Relaxed structures: NiCo2S4

A uniaxial stress strained NiCo2S4 along [001]. Positive strain is tensile. Indices refer to the conventional cell of the ordered crystal (Fd-3m). The atoms and the rest of the lattice relaxed, so that the only stress is the imposed one.

NiCo2S4 (Fd-3m), -3% uniaxial strain along [001], relaxed in PBEsol (VASP):
{"group": "I4_1/amd", "origin": 2, "cell": {"a": 6.567, "c": 8.92}, "sites": [["Co", "8c", 0, 0, 0], ["Ni", "4b", 0, 0.25, 0.375], ["S", "16h", 0, 0.0228, 0.7541]]}

NiCo2S4 (Fd-3m), -1.5% uniaxial strain along [001], relaxed in PBEsol (VASP):
{"group": "I4_1/amd", "origin": 2, "cell": {"a": 6.534, "c": 9.058}, "sites": [["Co", "8c", 0, 0, 0], ["Ni", "4b", 0, 0.25, 0.375], ["S", "16h", 0, 0.0204, 0.7567]]}

NiCo2S4 (Fd-3m), +1.5% uniaxial strain along [001], relaxed in PBEsol (VASP):
{"group": "I4_1/amd", "origin": 2, "cell": {"a": 6.474, "c": 9.334}, "sites": [["Co", "8c", 0, 0, 0], ["Ni", "4b", 0, 0.25, 0.375], ["S", "16h", 0, 0.0162, 0.7613]]}

NiCo2S4 (Fd-3m), +3% uniaxial strain along [001], relaxed in PBEsol (VASP):
{"group": "I4_1/amd", "origin": 2, "cell": {"a": 6.447, "c": 9.472}, "sites": [["Co", "8c", 0, 0, 0], ["Ni", "4b", 0, 0.25, 0.375], ["S", "16h", 0, 0.0144, 0.7633]]}

NiCo2S4 (Fd-3m), +3% uniaxial strain along [001], other dimensions held, relaxed in PBEsol (VASP):
{"group": "Fddd", "origin": 2, "cell": {"a": 9.196, "b": 9.197, "c": 9.472}, "sites": [["Co", "16c", 0, 0, 0], ["Ni", "8b", 0.125, 0.125, 0.625], ["S", "32h", 0.0079, 0.008, 0.2375]]}
